Crystal record: Sb4Al4NAs7 (R3m)

Sb4Al4NAs7 was modelled from In4Al4PAs7 (R3m; itself made from InAs by substitution) by replacing P by N, then replacing In by Sb.

The geometry is from r2SCAN (our DFT code, 500 eV cutoff) under symmetry constraints. Values from the hybrid HSE06 (our DFT code) and PBEsol (our DFT code) follow a separate relaxation.

Computing times, on virtual CPUs of a shared AMD EPYC server
Method | k-points | One run
r2SCAN (our DFT code) | 8×8×8 | 3 min on 4 CPUs
r2SCAN (VASP) | 8×8×8 | not given
PBEsol (our DFT code) | 8×8×8 | 3.3 min on 2 CPUs
r2SCAN+D4 (VASP) | 8×8×8 | not given
HSE06 (our DFT code) | 8×8×8 | 3.4 min on 16 CPUs
One run is the wall time to compute the 16-atom cell from scratch, at fixed geometry with those k-points, plus any analysis of its bands, orbitals and charges, which differs between methods.

A machine-learned potential finds that this structure, once disturbed, distorts and gains at least 85 meV per atom. HSE06 tends to make a metal's bands too wide and its moments too large, so a GGA is often nearer to measurement. The density of states is a broadened average over interpolated bands, and can be 20% or more from the value at the Fermi level itself.

data_Sb4Al4NAs7
_symmetry_space_group_name_H-M 'R3m'
_symmetry_Int_Tables_number 160
_cell_length_a 3.998
_cell_length_b 3.998
_cell_length_c 89.217
_cell_angle_alpha 90
_cell_angle_beta 90
_cell_angle_gamma 120
loop_
_atom_site_label
_atom_site_fract_x
_atom_site_fract_y
_atom_site_fract_z
Al1 0 0 0.6539
Al2 0 0 0.897
Al3 0 0 0.1672
Al4 0 0 0.024
N1 0 0 0.875
As1 0 0 0.9957
As2 0 0 0.6257
As3 0 0 0.2397
As4 0 0 0.5091
As5 0 0 0.1389
As6 0 0 0.7508
As7 0 0 0.3658
Sb1 0 0 0.2762
Sb2 0 0 0.5399
Sb3 0 0 0.7898
Sb4 0 0 0.4013

Property | Method and value
Formation energy (eV/atom) | r2SCAN gives −0.071, HSE06 gives −0.041, PBEsol gives 0.010
Volume per atom (Å³) | r2SCAN gives 25.73, HSE06 gives 25.63, PBEsol gives 24.99
Density of states within 0.4 eV of E_F (states/eV per atom) | r2SCAN gives 0.33, HSE06 gives 0.26, PBEsol gives 0.34

It has no band gap in r2SCAN, and the states at the Fermi level are mainly As p and Sb p. It has none in HSE06 either.

At 0 K, the machine-learned potential PET-OMat-S finds a vibration that is very soft or unstable.